Trigonal V4SiGe3 from first principles

This crystal was derived from RuGe (P213) by replacing Ru by V, then replacing 25% of the Ge by Si in an ordered pattern.

How was it computed?
Our DFT code relaxed the cell in r2SCAN, with our DFT code's soft PAW datasets, plane waves to 500 eV, Gaussian smearing of 0.1 eV. A copy was also relaxed with the hybrid HSE06 (our DFT code), PBEsol (our DFT code) and the machine-learned potential PET-OMAD-S.

Computing times, on virtual CPUs of a shared AMD EPYC server
Method | k-points | One run
r2SCAN (our DFT code) | 7×7×7 | 58 s on 1 CPU
PBEsol (our DFT code) | 7×7×7 | 37 s on 1 CPU
rMGGAC (VASP) | 7×7×7 | not given
LAK (VASP) | 7×7×7 | not given
HSE06 (our DFT code) | 6×6×6 | 78 s on 4 CPUs
PET-OMAD-S | n/a | under 1 s on 1 CPU
One run is the wall time to compute the 8-atom cell from scratch, at fixed geometry with those k-points, plus any analysis of its bands, orbitals and charges, which differs between methods.

HSE06 tends to make a metal's bands too wide and its moments too large, so a GGA is often nearer to measurement. The density of states is a broadened average over interpolated bands, and can be 20% or more from the value at the Fermi level itself. A review of the runs doubts the density of states from rMGGAC (VASP), as the run may have ended in a false, metastable or unconverged electronic or spin state.

Where are the atoms?
data_V4SiGe3
_symmetry_space_group_name_H-M 'R3'
_symmetry_Int_Tables_number 146
_cell_length_a 6.824
_cell_length_b 6.824
_cell_length_c 8.28
_cell_angle_alpha 90
_cell_angle_beta 90
_cell_angle_gamma 120
loop_
_atom_site_label
_atom_site_fract_x
_atom_site_fract_y
_atom_site_fract_z
Si1 0 0 0.655
Ge1 0.2324 0.2703 0.1157
V1 0 0 0.365
V2 0.4257 0.0729 0.211

What is known of its stability?
At 0 K, r2SCAN finds no imaginary vibration at the zone centre. Its r2SCAN energy of mixing from VGe and VSi in the P213 structure is +8 meV/atom.

What does the calculation predict?
Property | r2SCAN | HSE06 | PBEsol | PET-OMAD-S
Formation energy (eV/atom) | −0.302 | −0.356 | −0.379 | −0.386
Volume per atom (Å³) | 13.92 | 13.69 | 13.70 | 13.68
Bulk modulus (GPa) | n/a | 183 | 176 | 167
Density of states within 0.4 eV of E_F (states/eV per atom) | 0.57 | 0.38 | 0.63 | n/a
Shear modulus (GPa) | n/a | 55 | 88 | 83
Debye temperature from elasticity (K) | n/a | 399 | 499 | 484

It has no band gap in r2SCAN, and the states at the Fermi level are mainly V d. It has none in HSE06 either.